HfZr2SiO8 (C2/m)

This crystal was modelled from HfTi2SiO8 (C2/m; itself made from TiO2 by substitution) by replacing Ti by Zr.

How was it computed?
We optimised the atoms and lattice with plane-wave r2SCAN in VASP, keeping the symmetry. We then ran the hybrid HSE06 (VASP) on the result. For comparison we relaxed it with PBEsol (GPAW) and the machine-learned potential SevenNet-0+D3(BJ).

Computing times, on virtual CPUs of a shared Intel Xeon server
Method | k-points | One run
r2SCAN (VASP) | 5×5×5 | not given
r2SCAN (GPAW) | 5×5×5 | 6.4 min on 8 CPUs
PBEsol (GPAW) | 5×5×5 | 4.2 min on 2 CPUs
SCAN (VASP) | 5×5×5 | not given
HSE06 (VASP) | 3×3×3 | not given
SevenNet-0+D3(BJ) | n/a | under 1 s on 1 CPU
One run is the wall time to compute the 12-atom cell from scratch, at fixed geometry with those k-points, plus any analysis of its bands, orbitals and charges, which differs between methods.

Where are the atoms?
Monoclinic, C2/m (No. 12), with a = 9.247 Å, b = 6.234 Å, c = 4.735 Å, β = 90.0°
O 4i (0.354, 0, 0.274), 8j (0.093, 0.281, 0.178), 4i (0.138, 0, 0.671)
Si 2b (0, 1/2, 0)
Zr 4f (1/4, 1/4, 1/2)
Hf 2a (0, 0, 0)

Hf has 6 O at 2.02 to 2.13 Å; Zr has 6 O at 2.04 to 2.12 Å; Si has 6 O at 1.82 to 1.87 Å.

What does the calculation predict?
Property | Method and value
Band gap (eV) | r2SCAN gives 3.05, HSE06 gives 4.12, PBEsol gives 2.56
Formation energy (eV/atom) | r2SCAN gives −3.455, PBEsol gives −3.198, SevenNet-0+D3(BJ) gives −3.184
Volume per atom (Å³) | r2SCAN gives 11.37, PBEsol gives 11.34, SevenNet-0+D3(BJ) gives 11.59
Bulk modulus (GPa) | SevenNet-0+D3(BJ) gives 205
Harmonic-mean hole mass (m_e) | r2SCAN gives 2.37

In r2SCAN the gap is direct; the valence edge is mainly O p; the conduction edge is mainly Zr d and Hf d.

What is known of its stability?
At 0 K, SevenNet-0+D3(BJ) finds no imaginary vibration in a supercell of 24 atoms.